Relaxed structures: Li2LaBiSe4

In Li2LaBiSe4, a fraction x of the Se atoms was replaced by S. Every composition used one cell of 8 atoms with 4 of these sites, and the atoms and the lattice relaxed.

Li2LaBiSe4 (P2/m), relaxed in LDA (GPAW):
{"group": "P2/m", "cell": {"a": 6.774, "b": 4.133, "c": 7.135, "beta": 110.54}, "sites": [["Bi", "1g", 0.5, 0, 0.5], ["La", "1e", 0.5, 0.5, 0], ["Li", "1a", 0, 0, 0], ["Li", "1f", 0, 0.5, 0.5], ["Se", "2m", 0.2319, 0, 0.7395], ["Se", "2n", 0.2303, 0.5, 0.2491]]}

Li2LaBiSe3S (Pm), relaxed in PBEsol (our DFT code):
{"group": "Pm", "cell": {"a": 6.823, "b": 4.125, "c": 7.169, "beta": 111.07}, "sites": [["Bi", "1a", 0.4953, 0, 0.4947], ["La", "1b", 0.4915, 0.5, 0.9974], ["Li", "1a", 0.0112, 0, 0.968], ["Li", "1b", 0.0056, 0.5, 0.5154], ["S", "1a", 0.2464, 0, 0.7528], ["Se", "1a", 0.7627, 0, 0.2706], ["Se", "1b", 0.2209, 0.5, 0.2466], ["Se", "1b", 0.7663, 0.5, 0.7545]]}

Li2LaBiSe3S (Pm), relaxed in LDA (GPAW):
{"group": "Pm", "cell": {"a": 6.727, "b": 4.09, "c": 7.106, "beta": 111.12}, "sites": [["Bi", "1a", 0.4953, 0, 0.4949], ["La", "1b", 0.4915, 0.5, 0.9972], ["Li", "1a", 0.0103, 0, 0.9706], ["Li", "1b", 0.0062, 0.5, 0.5152], ["S", "1a", 0.2438, 0, 0.7508], ["Se", "1a", 0.7656, 0, 0.2708], ["Se", "1b", 0.2185, 0.5, 0.2459], ["Se", "1b", 0.7687, 0.5, 0.7547]]}

Li2LaBiSe2S2 (P2/m), unstable to distortion according to a learned potential, relaxed in PBEsol (our DFT code):
{"group": "P2/m", "cell": {"a": 6.717, "b": 4.103, "c": 7.065, "beta": 109.83}, "sites": [["Bi", "1g", 0.5, 0, 0.5], ["La", "1e", 0.5, 0.5, 0], ["Li", "1a", 0, 0, 0], ["Li", "1f", 0, 0.5, 0.5], ["S", "2n", 0.249, 0.5, 0.2548], ["Se", "2m", 0.2235, 0, 0.7399]]}

Li2LaBiSe2S2 (P2/m), unstable to distortion according to a learned potential, relaxed in LDA (GPAW):
{"group": "P2/m", "cell": {"a": 6.624, "b": 4.068, "c": 7.008, "beta": 109.92}, "sites": [["Bi", "1g", 0.5, 0, 0.5], ["La", "1e", 0.5, 0.5, 0], ["Li", "1a", 0, 0, 0], ["Li", "1f", 0, 0.5, 0.5], ["S", "2n", 0.246, 0.5, 0.2543], ["Se", "2m", 0.2212, 0, 0.739]]}

Li2LaBiSeS3 (Pm), relaxed in PBEsol (our DFT code):
{"group": "Pm", "cell": {"a": 6.632, "b": 4.063, "c": 7.013, "beta": 110.01}, "sites": [["Bi", "1a", 0.4971, 0, 0.4956], ["La", "1b", 0.4924, 0.5, 0.9966], ["Li", "1a", 0.9887, 0, 0.9682], ["Li", "1b", 0.0062, 0.5, 0.5167], ["S", "1a", 0.2372, 0, 0.7494], ["S", "1b", 0.2428, 0.5, 0.2572], ["S", "1b", 0.7579, 0.5, 0.7507], ["Se", "1a", 0.7778, 0, 0.2656]]}

Li2LaBiSeS3 (Pm), relaxed in LDA (GPAW):
{"group": "Pm", "cell": {"a": 6.543, "b": 4.029, "c": 6.957, "beta": 110.19}, "sites": [["Bi", "1a", 0.4971, 0, 0.4956], ["La", "1b", 0.4921, 0.5, 0.9962], ["Li", "1a", 0.9905, 0, 0.9718], ["Li", "1b", 0.0063, 0.5, 0.5164], ["S", "1a", 0.2344, 0, 0.7473], ["S", "1b", 0.2393, 0.5, 0.2556], ["S", "1b", 0.7603, 0.5, 0.7509], ["Se", "1a", 0.7801, 0, 0.2662]]}

Li2LaBiS4 (P2/m), relaxed in LDA (GPAW):
{"group": "P2/m", "cell": {"a": 6.474, "b": 3.992, "c": 6.903, "beta": 110.79}, "sites": [["Bi", "1g", 0.5, 0, 0.5], ["La", "1e", 0.5, 0.5, 0], ["Li", "1a", 0, 0, 0], ["Li", "1f", 0, 0.5, 0.5], ["S", "2m", 0.2347, 0, 0.7401], ["S", "2n", 0.2327, 0.5, 0.2491]]}
